Computed properties of VWO5 (Cc)

VWO5 was modelled from TiWO5 (Cc; itself made from Nb2O5 by substitution) by replacing Ti by V.

How was it computed?
We optimised the atoms and lattice with plane-wave PBE in VASP, keeping the symmetry. For comparison we relaxed it with the machine-learned potential SevenNet-l3i5.

Computing times, on virtual CPUs of a shared server
Method | k-points | One run
PBE (VASP) | 6×6×5 | 6.6 min on 16 CPUs
HSEsol (VASP) | 3×3×3 | 54 min on 16 CPUs
SevenNet-l3i5 | n/a | 1.6 s on 1 CPU
One run is the wall time to compute the 14-atom cell from scratch, at fixed geometry with those k-points, plus any analysis of its bands, orbitals and charges, which differs between methods.

PBE often misses the gap of magnetic compounds like this one. The spins were started parallel, and another order may lie lower.

Where are the atoms?
The crystal is monoclinic (Cc). Its primitive cell in POSCAR format:
VWO5
1.0
1.455 2.4216 -6.067
1.455 -2.4216 -6.067
-5.4166 0 -0.0255
O V W
10 2 2
Direct
0.8654 0.7216 0.8685
0.2737 0.1294 0.6307
0.1294 0.2737 0.1307
0.7216 0.8654 0.3685
0.1282 0.8804 0.2565
0.8804 0.1282 0.7565
0.4362 0.3369 0.0014
0.6692 0.5501 0.4794
0.5501 0.6692 0.9794
0.3369 0.4362 0.5014
0.6049 0.1134 0.7392
0.1134 0.6049 0.2392
0.8986 0.3921 0.7742
0.3921 0.8986 0.2742

V has 6 O at 1.68 to 2.18 Å; W has 6 O at 1.82 to 2.08 Å.

What does the calculation predict?
Property | PBE | SevenNet-l3i5
Formation energy (eV/atom) | −2.181 | n/a
Spin moment per atom (μB) | 0.14 | n/a
Volume per atom (Å³) | 11.38 | 11.75
Bulk modulus (GPa) | n/a | 93

It has no band gap in PBE.

What is known of its stability?
At 0 K, SevenNet-l3i5 finds no imaginary vibration in a supercell of 28 atoms.